Relaxed structures: GaAl5As2Sb4

In GaAl5As2Sb4, one Ga atom in 4 was replaced by Mg, Si or Zn. All runs used one cell of 48 atoms, in which the atoms and the lattice relaxed.

Mg substituting for Ga in GaAl5As2Sb4 (P3m1), 1 in 4, spin-polarized, relaxed in r2SCAN:
{"group": "P3m1", "cell": {"a": 8.462, "c": 21.082}, "sites": [["Al", "1a", 0, 0, 0.0054], ["Al", "1a", 0, 0, 0.3326], ["Al", "1a", 0, 0, 0.6614], ["Al", "1c", "2/3", "1/3", 0.1793], ["Al", "1c", "2/3", "1/3", 0.4867], ["Al", "3d", 0.0018, 0.5009, 0.6578], ["Al", "3d", 0.0035, 0.5018, 0.0073], ["Al", "3d", 0.166, 0.332, 0.4852], ["Al", "3d", 0.1664, 0.3328, 0.1806], ["Al", "3d", 0.5003, 0.0007, 0.3328], ["As", "1a", 0, 0, 0.2154], ["As", "1c", "2/3", "1/3", 0.3688], ["As", "3d", 0.1664, 0.3327, 0.3678], ["As", "3d", 0.5002, 0.0004, 0.2152], ["Ga", "3d", 0.169, 0.3379, 0.8335], ["Mg", "1c", "2/3", "1/3", 0.8262], ["Sb", "1a", 0, 0, 0.5338], ["Sb", "1a", 0, 0, 0.8777], ["Sb", "1c", "2/3", "1/3", 0.052], ["Sb", "1c", "2/3", "1/3", 0.6982], ["Sb", "3d", 0.0026, 0.5013, 0.5314], ["Sb", "3d", 0.0036, 0.5018, 0.8816], ["Sb", "3d", 0.1657, 0.3314, 0.0537], ["Sb", "3d", 0.1675, 0.3351, 0.707]]}

Mg substituting for Ga in GaAl5As2Sb4 (P3m1), 1 in 4, spin-polarized, relaxed in PBEsol:
{"group": "P3m1", "cell": {"a": 8.438, "c": 21.018}, "sites": [["Al", "1a", 0, 0, 0.005], ["Al", "1a", 0, 0, 0.3325], ["Al", "1a", 0, 0, 0.6617], ["Al", "1c", "2/3", "1/3", 0.1794], ["Al", "1c", "2/3", "1/3", 0.4871], ["Al", "3d", 0.0034, 0.5017, 0.6576], ["Al", "3d", 0.0037, 0.5019, 0.0075], ["Al", "3d", 0.1658, 0.3315, 0.4849], ["Al", "3d", 0.1665, 0.3329, 0.1809], ["Al", "3d", 0.5005, 0.0009, 0.333], ["As", "1a", 0, 0, 0.2152], ["As", "1c", "2/3", "1/3", 0.3689], ["As", "3d", 0.1663, 0.3326, 0.3673], ["As", "3d", 0.5002, 0.0005, 0.2151], ["Ga", "3d", 0.1695, 0.3389, 0.834], ["Mg", "1c", "2/3", "1/3", 0.8247], ["Sb", "1a", 0, 0, 0.534], ["Sb", "1a", 0, 0, 0.8773], ["Sb", "1c", "2/3", "1/3", 0.0521], ["Sb", "1c", "2/3", "1/3", 0.6968], ["Sb", "3d", 0.0016, 0.5008, 0.8818], ["Sb", "3d", 0.0033, 0.5016, 0.5312], ["Sb", "3d", 0.1655, 0.3309, 0.0539], ["Sb", "3d", 0.1675, 0.3351, 0.7076]]}

Si substituting for Ga in GaAl5As2Sb4 (P3m1), 1 in 4, relaxed in r2SCAN:
{"group": "P3m1", "cell": {"a": 8.481, "c": 20.9}, "sites": [["Al", "1a", 0, 0, 0.007], ["Al", "1a", 0, 0, 0.333], ["Al", "1a", 0, 0, 0.6585], ["Al", "1c", "2/3", "1/3", 0.181], ["Al", "1c", "2/3", "1/3", 0.4857], ["Al", "3d", 0.0003, 0.5002, 0.3329], ["Al", "3d", 0.0009, 0.5004, 0.6608], ["Al", "3d", 0.1667, 0.3333, 0.1804], ["Al", "3d", 0.167, 0.334, 0.4863], ["Al", "3d", 0.5006, 0.0012, 0.0065], ["As", "1a", 0, 0, 0.2143], ["As", "1c", "2/3", "1/3", 0.3677], ["As", "3d", 0.0002, 0.5001, 0.2143], ["As", "3d", 0.1668, 0.3337, 0.3681], ["Ga", "3d", 0.1644, 0.3287, 0.8316], ["Sb", "1a", 0, 0, 0.5317], ["Sb", "1a", 0, 0, 0.8792], ["Sb", "1c", "2/3", "1/3", 0.0525], ["Sb", "1c", "2/3", "1/3", 0.7084], ["Sb", "3d", 0.0002, 0.5001, 0.8774], ["Sb", "3d", 0.1659, 0.3317, 0.7052], ["Sb", "3d", 0.1669, 0.3339, 0.0517], ["Sb", "3d", 0.5005, 0.0011, 0.5332], ["Si", "1c", "2/3", "1/3", 0.8344]]}

Si substituting for Ga in GaAl5As2Sb4 (P3m1), 1 in 4, relaxed in PBEsol:
{"group": "P3m1", "cell": {"a": 8.464, "c": 20.827}, "sites": [["Al", "1a", 0, 0, 0.0076], ["Al", "1a", 0, 0, 0.3335], ["Al", "1a", 0, 0, 0.6579], ["Al", "1c", "2/3", "1/3", 0.1819], ["Al", "1c", "2/3", "1/3", 0.4853], ["Al", "3d", 0.0005, 0.5003, 0.3332], ["Al", "3d", 0.0011, 0.5005, 0.6607], ["Al", "3d", 0.1669, 0.3338, 0.1808], ["Al", "3d", 0.1671, 0.3343, 0.4861], ["Al", "3d", 0.501, 0.002, 0.0067], ["As", "1a", 0, 0, 0.2141], ["As", "1c", "2/3", "1/3", 0.367], ["As", "3d", 0.0004, 0.5002, 0.2141], ["As", "3d", 0.1668, 0.3336, 0.3677], ["Ga", "3d", 0.1637, 0.3274, 0.8314], ["Sb", "1a", 0, 0, 0.5312], ["Sb", "1a", 0, 0, 0.8797], ["Sb", "1c", "2/3", "1/3", 0.0531], ["Sb", "1c", "2/3", "1/3", 0.7087], ["Sb", "3d", 0.0005, 0.5002, 0.8774], ["Sb", "3d", 0.1657, 0.3313, 0.7051], ["Sb", "3d", 0.1671, 0.3342, 0.0519], ["Sb", "3d", 0.5007, 0.0014, 0.5331], ["Si", "1c", "2/3", "1/3", 0.8347]]}

Zn substituting for Ga in GaAl5As2Sb4 (P3m1), 1 in 4, spin-polarized, relaxed in r2SCAN:
{"group": "P3m1", "cell": {"a": 8.445, "c": 21.002}, "sites": [["Al", "1a", 0, 0, 0.0051], ["Al", "1a", 0, 0, 0.3327], ["Al", "1a", 0, 0, 0.6613], ["Al", "1c", "2/3", "1/3", 0.1792], ["Al", "1c", "2/3", "1/3", 0.4864], ["Al", "3d", 0.0013, 0.5006, 0.0052], ["Al", "3d", 0.1664, 0.3328, 0.4861], ["Al", "3d", 0.1666, 0.3332, 0.1796], ["Al", "3d", 0.5001, 0.0002, 0.3327], ["Al", "3d", 0.5011, 0.0022, 0.6598], ["As", "1a", 0, 0, 0.2148], ["As", "1c", "2/3", "1/3", 0.3685], ["As", "3d", 0.1665, 0.3331, 0.3683], ["As", "3d", 0.5, 0.0001, 0.2148], ["Ga", "3d", 0.1688, 0.3375, 0.8334], ["Sb", "1a", 0, 0, 0.5339], ["Sb", "1a", 0, 0, 0.8775], ["Sb", "1c", "2/3", "1/3", 0.0517], ["Sb", "1c", "2/3", "1/3", 0.7069], ["Sb", "3d", 0.0007, 0.5004, 0.5328], ["Sb", "3d", 0.1665, 0.3329, 0.0522], ["Sb", "3d", 0.1674, 0.3347, 0.7071], ["Sb", "3d", 0.5029, 0.0058, 0.8785], ["Zn", "1c", "2/3", "1/3", 0.83]]}

Zn substituting for Ga in GaAl5As2Sb4 (P3m1), 1 in 4, spin-polarized, relaxed in PBEsol:
{"group": "P3m1", "cell": {"a": 8.422, "c": 20.93}, "sites": [["Al", "1a", 0, 0, 0.0048], ["Al", "1a", 0, 0, 0.3327], ["Al", "1a", 0, 0, 0.6616], ["Al", "1c", "2/3", "1/3", 0.1793], ["Al", "1c", "2/3", "1/3", 0.4864], ["Al", "3d", 0.0013, 0.5006, 0.0051], ["Al", "3d", 0.1663, 0.3325, 0.486], ["Al", "3d", 0.1666, 0.3332, 0.1797], ["Al", "3d", 0.5001, 0.0002, 0.3328], ["Al", "3d", 0.5011, 0.0022, 0.6598], ["As", "1a", 0, 0, 0.2146], ["As", "1c", "2/3", "1/3", 0.3682], ["As", "3d", 0.1665, 0.333, 0.3679], ["As", "3d", 0.5, 0.0001, 0.2146], ["Ga", "3d", 0.1692, 0.3383, 0.8337], ["Sb", "1a", 0, 0, 0.5341], ["Sb", "1a", 0, 0, 0.8772], ["Sb", "1c", "2/3", "1/3", 0.0518], ["Sb", "1c", "2/3", "1/3", 0.7072], ["Sb", "3d", 0.0008, 0.5004, 0.5328], ["Sb", "3d", 0.1664, 0.3328, 0.0523], ["Sb", "3d", 0.1675, 0.335, 0.7074], ["Sb", "3d", 0.5037, 0.0074, 0.8784], ["Zn", "1c", "2/3", "1/3", 0.83]]}
